Relaxed structures: BaMn2Ge2

Films of BaMn2Ge2 with (101) faces were cut to different thicknesses. Each has the bulk's composition, and bare surfaces. The in-plane lattice was held at the bulk's, and all atoms relaxed.

The (101) surface of BaMn2Ge2 (I4/mmm), 3.8 Å film, spin-polarized, relaxed in PBEsol:
5
Lattice="4.0254 0 0 -2.0127 6.5408 0 0 0 15.7128" pbc="T T F"
Ge 2.013 1 6.44
Mn 0 2.092 7.003
Ba 2.013 5.303 7.856
Mn 2.013 1.972 8.71
Ge 0 3.064 9.273

The (101) surface of BaMn2Ge2 (I4/mmm), 7.7 Å film, spin-polarized, relaxed in PBEsol:
10
Lattice="4.0254 0 0 -2.0127 6.5408 0 0 0 19.5415" pbc="T T F"
Ge 2.013 1.13 6.895
Ba 2.013 4.94 7.447
Mn 0 1.898 7.757
Mn 2.013 1.891 9.287
Ge 0 3.339 9.654
Ge 0 6.028 9.888
Mn 0 0.935 10.254
Mn 2.013 0.928 11.785
Ba 2.013 4.427 12.094
Ge 0 1.696 12.646

The (101) surface of BaMn2Ge2 (I4/mmm), 11.5 Å film, spin-polarized, relaxed in PBEsol:
15
Lattice="4.0254 0 0 -2.0127 6.5408 0 0 0 23.3702" pbc="T T F"
Ge 2.013 1.147 6.51
Mn 0 2.107 7.162
Ba 2.013 5.28 7.679
Mn 2.013 1.768 8.904
Ge 0 3.062 9.332
Ge 0 6.383 10.307
Mn 0 1.092 10.726
Ba 2.013 4.065 11.685
Mn 2.013 0.496 12.645
Ge 0 1.746 13.063
Ge 0 5.067 14.039
Mn 2.013 6.361 14.466
Ba 2.013 2.849 15.692
Mn 0 6.022 16.208
Ge 0 0.441 16.86
